Relaxed structures: Cs2HfF6

In Cs2HfF6, a fraction x of the Cs atoms was replaced by Rb. Every composition used one cell of 9 atoms with 2 of these sites, and the atoms and the lattice relaxed.

Cs2HfF6 (P-3m1), relaxed in PBE (VASP):
{"group": "P-3m1", "cell": {"a": 6.477, "c": 5.151}, "sites": [["Cs", "2d", "1/3", "2/3", 0.691], ["F", "6i", 0.1494, 0.2989, 0.2168], ["Hf", "1a", 0, 0, 0]]}

Cs2HfF6 (P-3m1), relaxed in vdW-DF-C09 (SIESTA):
{"group": "P-3m1", "cell": {"a": 6.237, "c": 4.816}, "sites": [["Cs", "2d", "1/3", "2/3", 0.7086], ["F", "6i", 0.1553, 0.3105, 0.2293], ["Hf", "1a", 0, 0, 0]]}

CsRbHfF6 (P3m1), relaxed in PBE (VASP):
{"group": "P3m1", "cell": {"a": 6.364, "c": 5.05}, "sites": [["Cs", "1c", "2/3", "1/3", 0.3077], ["F", "3d", 0.1526, 0.3053, 0.2228], ["F", "3d", 0.303, 0.1515, 0.781], ["Hf", "1a", 0, 0, 0.0028], ["Rb", "1b", "1/3", "2/3", 0.6782]]}

CsRbHfF6 (P3m1), relaxed in vdW-DF-C09 (SIESTA):
{"group": "P3m1", "cell": {"a": 6.138, "c": 4.748}, "sites": [["Cs", "1c", "2/3", "1/3", 0.2894], ["F", "3d", 0.1594, 0.3188, 0.2319], ["F", "3d", 0.313, 0.1565, 0.7684], ["Hf", "1a", 0, 0, 0.0042], ["Rb", "1b", "1/3", "2/3", 0.7052]]}

Rb2HfF6 (P-3m1), relaxed in PBE (VASP):
{"group": "P-3m1", "cell": {"a": 6.22, "c": 4.935}, "sites": [["F", "6i", 0.1557, 0.3114, 0.2251], ["Hf", "1a", 0, 0, 0], ["Rb", "2d", "1/3", "2/3", 0.6866]]}

Rb2HfF6 (P-3m1), relaxed in vdW-DF-C09 (SIESTA):
{"group": "P-3m1", "cell": {"a": 6.017, "c": 4.66}, "sites": [["F", "6i", 0.1613, 0.3227, 0.2349], ["Hf", "1a", 0, 0, 0], ["Rb", "2d", "1/3", "2/3", 0.7089]]}
